Relaxed structures: GeTe

The crystal structure of GeTe was changed from R3m to rocksalt, zinc blende or NiAs type. The composition was held, and the atoms and the lattice relaxed within each structure's symmetry.

GeTe (R3m), relaxed in PBEsol (CP2K):
{"group": "R3m", "cell": {"a": 4.22, "c": 10.664}, "sites": [["Ge", "3a", 0, 0, 0.998], ["Te", "3a", 0, 0, 0.523]]}

GeTe (Fm-3m), unstable to distortion according to a learned potential, relaxed in PBEsol (CP2K):
{"group": "Fm-3m", "cell": {"a": 5.992}, "sites": [["Ge", "4a", 0, 0, 0], ["Te", "4b", 0, 0, 0.5]]}

GeTe (F-43m), unstable to distortion according to a learned potential, relaxed in LAK (VASP):
{"group": "F-43m", "cell": {"a": 6.818}, "sites": [["Ge", "4a", 0, 0, 0], ["Te", "4d", 0.25, 0.25, 0.75]]}

GeTe (F-43m), unstable to distortion according to a learned potential, relaxed in PBEsol (CP2K):
{"group": "F-43m", "cell": {"a": 6.715}, "sites": [["Ge", "4a", 0, 0, 0], ["Te", "4d", 0.25, 0.25, 0.75]]}

GeTe (P63/mmc), unstable to distortion according to a learned potential, relaxed in PBE (GPAW):
{"group": "P6_3/mmc", "cell": {"a": 4.175, "c": 7.278}, "sites": [["Ge", "2a", 0, 0, 0], ["Te", "2c", "1/3", "2/3", 0.25]]}

GeTe (P63/mmc), unstable to distortion according to a learned potential, relaxed in optB88-vdW (VASP):
{"group": "P6_3/mmc", "cell": {"a": 4.204, "c": 7.367}, "sites": [["Ge", "2a", 0, 0, 0], ["Te", "2c", "1/3", "2/3", 0.25]]}

GeTe (P63/mmc), unstable to distortion according to a learned potential, relaxed in LAK (VASP):
{"group": "P6_3/mmc", "cell": {"a": 4.257, "c": 7.412}, "sites": [["Ge", "2a", 0, 0, 0], ["Te", "2c", "1/3", "2/3", 0.25]]}

GeTe (P63/mmc), unstable to distortion according to a learned potential, relaxed in PBEsol (CP2K):
{"group": "P6_3/mmc", "cell": {"a": 4.167, "c": 7.287}, "sites": [["Ge", "2a", 0, 0, 0], ["Te", "2c", "1/3", "2/3", 0.25]]}
